Relaxed structures: ScPt3

The outermost plane of Sc on both faces of a (111) film of ScPt3 was replaced by Al, Zn or La. The film has 16 atoms in its cell. They relaxed, at the in-plane lattice that an earlier step gave it.

A (111) film of ScPt3, about 9 Å thick, relaxed in PBE (VASP):
16
Lattice="5.6612 0 0 -2.8306 4.9027 0 0 0 19.9359" pbc="T T F"
Sc 2.831 1.634 6.485
Pt 0 1.662 6.525
Pt -1.392 4.072 6.525
Pt 1.392 4.072 6.525
Pt 1.417 0.818 8.82
Pt 4.244 0.818 8.82
Sc 0 3.268 8.753
Pt 2.831 3.266 8.82
Pt 2.831 0.002 11.116
Pt 1.417 2.45 11.116
Pt 4.244 2.45 11.116
Sc 0 0 11.183
Pt 0 1.607 13.411
Pt -1.439 4.099 13.411
Pt 1.439 4.099 13.411
Sc 2.831 1.634 13.451

A (111) film of ScPt3, about 9 Å thick, with Al for the outermost Sc, relaxed in PBE (VASP):
16
Lattice="5.6612 0 0 -2.8306 4.9027 0 0 0 19.9487" pbc="T T F"
Pt 0 1.646 6.568
Pt -1.405 4.08 6.568
Pt 1.405 4.08 6.568
Al 2.831 1.634 6.683
Pt 1.42 0.82 8.833
Pt 4.241 0.82 8.833
Sc 0 3.268 8.777
Pt 2.831 3.263 8.833
Pt 2.831 0.005 11.116
Pt 1.42 2.449 11.116
Pt 4.241 2.449 11.116
Sc 0 0 11.171
Al 2.831 1.634 13.266
Pt 0 1.623 13.38
Pt -1.425 4.091 13.38
Pt 1.425 4.091 13.38

A (111) film of ScPt3, about 9 Å thick, with Zn for the outermost Sc, relaxed in PBE (VASP):
16
Lattice="5.6612 0 0 -2.8306 4.9027 0 0 0 19.9487" pbc="T T F"
Zn 2.831 1.634 6.529
Pt 0 1.643 6.595
Pt -1.408 4.081 6.595
Pt 1.408 4.081 6.595
Pt 1.425 0.823 8.841
Pt 4.236 0.823 8.841
Sc 0 3.268 8.819
Pt 2.831 3.257 8.841
Sc 0 0 11.13
Pt 2.831 0.012 11.108
Pt 1.425 2.446 11.108
Pt 4.236 2.446 11.108
Pt 0 1.625 13.354
Zn 2.831 1.634 13.42
Pt -1.423 4.09 13.354
Pt 1.423 4.09 13.354

A (111) film of ScPt3, about 9 Å thick, with La for the outermost Sc, relaxed in PBE (VASP):
16
Lattice="5.6612 0 0 -2.8306 4.9027 0 0 0 19.9487" pbc="T T F"
La 2.831 1.634 5.831
Pt 0 1.672 6.541
Pt -1.382 4.066 6.541
Pt 1.382 4.066 6.541
Pt 1.422 0.821 8.815
Pt 4.239 0.821 8.815
Sc 0 3.268 8.847
Pt 2.831 3.261 8.815
Sc 0 0 11.102
Pt 2.831 0.008 11.133
Pt 1.422 2.447 11.133
Pt 4.239 2.447 11.133
Pt 0 1.596 13.408
Pt -1.448 4.105 13.408
Pt 1.448 4.105 13.408
La 2.831 1.634 14.118
